Relaxed structures: OsGaO4

Biaxial strain was applied to OsGaO4 in the (100) plane. Positive strain is tensile. Indices refer to the conventional cell of the ordered crystal (P21/c). On the tetragonal axes of the simpler crystal in which Ga and Os aren't told apart, (100) is of the type {101}. The atoms and the rest of the lattice relaxed, so that the only stress is the imposed one.

OsGaO4 (P21/c), -1% biaxial strain in the (100) plane, relaxed in r2SCAN (VASP):
{"group": "P2_1/c", "cell": {"a": 5.49, "b": 4.467, "c": 5.422, "beta": 111.34}, "sites": [["Ga", "2a", 0, 0, 0], ["O", "4e", 0.1573, 0.1897, 0.3495], ["O", "4e", 0.3498, 0.7019, 0.6532], ["Os", "2d", 0.5, 0, 0.5]]}

OsGaO4 (P21/c), -1% biaxial strain in the (100) plane, relaxed in PBEsol (VASP):
{"group": "P2_1/c", "cell": {"a": 5.495, "b": 4.47, "c": 5.41, "beta": 111.42}, "sites": [["Ga", "2a", 0, 0, 0], ["O", "4e", 0.1585, 0.1891, 0.3518], ["O", "4e", 0.3509, 0.7013, 0.6553], ["Os", "2d", 0.5, 0, 0.5]]}

OsGaO4 (P21/c), -0.5% biaxial strain in the (100) plane, relaxed in r2SCAN (VASP):
{"group": "P2_1/c", "cell": {"a": 5.475, "b": 4.49, "c": 5.449, "beta": 111.51}, "sites": [["Ga", "2a", 0, 0, 0], ["O", "4e", 0.1563, 0.1889, 0.3493], ["O", "4e", 0.3508, 0.7019, 0.6537], ["Os", "2d", 0.5, 0, 0.5]]}

OsGaO4 (P21/c), -0.5% biaxial strain in the (100) plane, relaxed in PBEsol (VASP):
{"group": "P2_1/c", "cell": {"a": 5.479, "b": 4.492, "c": 5.438, "beta": 111.59}, "sites": [["Ga", "2a", 0, 0, 0], ["O", "4e", 0.1574, 0.1882, 0.3515], ["O", "4e", 0.352, 0.7014, 0.6559], ["Os", "2d", 0.5, 0, 0.5]]}

OsGaO4 (P21/c), +0.5% biaxial strain in the (100) plane, relaxed in r2SCAN (VASP):
{"group": "P2_1/c", "cell": {"a": 5.447, "b": 4.535, "c": 5.504, "beta": 111.89}, "sites": [["Ga", "2a", 0, 0, 0], ["O", "4e", 0.1544, 0.1874, 0.3489], ["O", "4e", 0.3525, 0.702, 0.6546], ["Os", "2d", 0.5, 0, 0.5]]}

OsGaO4 (P21/c), +0.5% biaxial strain in the (100) plane, relaxed in PBEsol (VASP):
{"group": "P2_1/c", "cell": {"a": 5.45, "b": 4.537, "c": 5.492, "beta": 111.95}, "sites": [["Ga", "2a", 0, 0, 0], ["O", "4e", 0.1554, 0.1866, 0.351], ["O", "4e", 0.354, 0.7017, 0.657], ["Os", "2d", 0.5, 0, 0.5]]}

OsGaO4 (P21/c), +1% biaxial strain in the (100) plane, relaxed in r2SCAN (VASP):
{"group": "P2_1/c", "cell": {"a": 5.434, "b": 4.557, "c": 5.531, "beta": 112.09}, "sites": [["Ga", "2a", 0, 0, 0], ["O", "4e", 0.1535, 0.1867, 0.3486], ["O", "4e", 0.3533, 0.7021, 0.655], ["Os", "2d", 0.5, 0, 0.5]]}

OsGaO4 (P21/c), +1% biaxial strain in the (100) plane, relaxed in PBEsol (VASP):
{"group": "P2_1/c", "cell": {"a": 5.436, "b": 4.56, "c": 5.52, "beta": 112.14}, "sites": [["Ga", "2a", 0, 0, 0], ["O", "4e", 0.1543, 0.1858, 0.3507], ["O", "4e", 0.3549, 0.7018, 0.6576], ["Os", "2d", 0.5, 0, 0.5]]}

OsGaO4 (P21/c), +1% biaxial strain in the (100) plane, other dimensions held, relaxed in r2SCAN (VASP):
{"group": "P2_1/c", "cell": {"a": 5.468, "b": 4.557, "c": 5.531, "beta": 111.9}, "sites": [["Ga", "2a", 0, 0, 0], ["O", "4e", 0.155, 0.1864, 0.3488], ["O", "4e", 0.3531, 0.7025, 0.6551], ["Os", "2d", 0.5, 0, 0.5]]}

OsGaO4 (P21/c), +1% biaxial strain in the (100) plane, other dimensions held, relaxed in PBEsol (VASP):
{"group": "P2_1/c", "cell": {"a": 5.472, "b": 4.56, "c": 5.52, "beta": 111.96}, "sites": [["Ga", "2a", 0, 0, 0], ["O", "4e", 0.156, 0.1855, 0.3509], ["O", "4e", 0.3547, 0.7022, 0.6578], ["Os", "2d", 0.5, 0, 0.5]]}
